Relaxed structures: LaAlO3

Hydrostatic pressure was applied to LaAlO3. The atoms and the lattice relaxed at each pressure.

LaAlO3 (R-3c), relaxed in PBEsol (VASP):
{"group": "R-3c", "cell": {"a": 5.353, "c": 13.045}, "sites": [["Al", "6b", 0, 0, 0], ["La", "6a", 0, 0, 0.25], ["O", "18e", 0, 0.4637, 0.25]]}

LaAlO3 (R-3c), at 1.5 GPa, relaxed in PBEsol (VASP):
{"group": "R-3c", "cell": {"a": 5.339, "c": 13.014}, "sites": [["Al", "6b", 0, 0, 0], ["La", "6a", 0, 0, 0.25], ["O", "18e", 0, 0.4648, 0.25]]}

LaAlO3 (R-3c), at 3 GPa, relaxed in PBEsol (VASP):
{"group": "R-3c", "cell": {"a": 5.326, "c": 12.984}, "sites": [["Al", "6b", 0, 0, 0], ["La", "6a", 0, 0, 0.25], ["O", "18e", 0, 0.466, 0.25]]}

LaAlO3 (R-3c), at 4.5 GPa, relaxed in PBEsol (VASP):
{"group": "R-3c", "cell": {"a": 5.313, "c": 12.956}, "sites": [["Al", "6b", 0, 0, 0], ["La", "6a", 0, 0, 0.25], ["O", "18e", 0, 0.4671, 0.25]]}
